Orthorhombic V4Bi2O9 from first principles

The starting structure is that of Bi2Fe4O9 (Pbam), with Fe replaced by V.

Method
VASP relaxed the atoms and the lattice in PBE+U, with PBE PAW potentials (O, V_pv, Bi), a 520 eV cutoff, Gaussian smearing of 0.05 eV, U = 3.25 eV on V d and 3×3×4 k-points along the computed cell's own vectors. r2SCAN was run once at that geometry, with no U, from the same starting spins. The spins are collinear and spin–orbit coupling is left out, so no moment has an orbital part. An atom's moment is the part within a sphere round it, so the atoms' moments needn't add up to the cell's. In a test, such moments on V to Ni lay typically 0.2 to 0.4 μB from measured ordered moments. In a test, a search of spin orders like the one below ended with antiparallel spins for three in four known antiferromagnets, and with parallel ones for seven in eight ferromagnets.

Computing times, on virtual CPUs of a shared server
Method | k-points | Work | Runs | Total CPU time
PBE+U (VASP) | 3×3×4 | 1 cell of 30 atoms, relaxed | 5 | 14 h
r2SCAN (VASP) | 3×3×4 | 1 cell of 30 atoms, fixed geometry | 1 | 2 h
A total includes any relaxation, mostly from another method's geometry, and further runs for band edges, spin states, other properties or references, whose cells and meshes can differ.

The PBE+U formation energy is against the pure elements, each relaxed by the same method but with no U on V. It includes the fitted corrections of Wang et al. (2021) that the Materials Project uses: −0.687 eV for each O and −1.700 eV for each V. In a test on known compounds, such values lay typically 0.05 eV per atom from measured enthalpies, and over 0.18 in one case of ten. It doesn't show whether the crystal is stable against other compounds.

Structure
The crystal is orthorhombic (Pbam). Its 30-atom cell in POSCAR format:
V4Bi2O9
1.0
8.2003 0 0
0 8.5784 0
0 0 6.198
O V Bi
18 8 4
Direct
0.5 0.5 0.5
0 0 0.5
0.8646 0.2987 0.2433
0.1354 0.7013 0.2433
0.3646 0.2013 0.7567
0.6354 0.7987 0.7567
0.1354 0.7013 0.7567
0.8646 0.2987 0.7567
0.6354 0.7987 0.2433
0.3646 0.2013 0.2433
0.6272 0.1025 0.5
0.3728 0.8975 0.5
0.1272 0.3975 0.5
0.8728 0.6025 0.5
0.6487 0.0713 0
0.3513 0.9287 0
0.1487 0.4287 0
0.8513 0.5713 0
0 0.5 0.258
0.5 0 0.742
0 0.5 0.742
0.5 0 0.258
0.8524 0.1664 0.5
0.1476 0.8336 0.5
0.3524 0.3336 0.5
0.6476 0.6664 0.5
0.6798 0.3259 0
0.3202 0.6741 0
0.1798 0.1741 0
0.8202 0.8259 0

Spin moments in μB, in the same order of atoms:
PBE+U: −0.03 −0.03 −0.02 −0.02 −0.02 −0.02 −0.02 −0.02 −0.02 −0.02 −0.03 −0.03 −0.03 −0.03 −0.01 −0.01 −0.01 −0.01 1.92 1.92 1.92 1.92 1.90 1.90 1.90 1.90 0.04 0.04 0.04 0.04
r2SCAN: −0.04 −0.04 −0.02 −0.02 −0.02 −0.02 −0.02 −0.02 −0.02 −0.02 −0.06 −0.06 −0.06 −0.06 0.00 0.00 0.00 0.00 1.94 1.94 1.94 1.94 1.82 1.82 1.82 1.82 0.06 0.06 0.06 0.06

Results
Net spin moment of the 30-atom cell: PBE+U gives 16.00 μB, r2SCAN gives 16.01 μB
Formation energy: PBE+U gives −2.198 eV/atom
Volume: PBE+U gives 14.53 Å³ per atom

In PBE+U the state given has parallel spins, and a gap at the computed k-points. Its spins started with sizes of 3 μB on V. The crystal was first relaxed from a start with parallel spins, and two other patterns of signs were then tried at that geometry. The first state is the one given. The nearest other had antiparallel spins that don't cancel, with a net moment of 12.00 μB for this cell, and lay 4 meV per atom of V above it. So small a difference leaves the true order open. The relaxation kept the symmetry of the atoms and their starting spins. Any distortions of under 0.02 Å were then averaged out.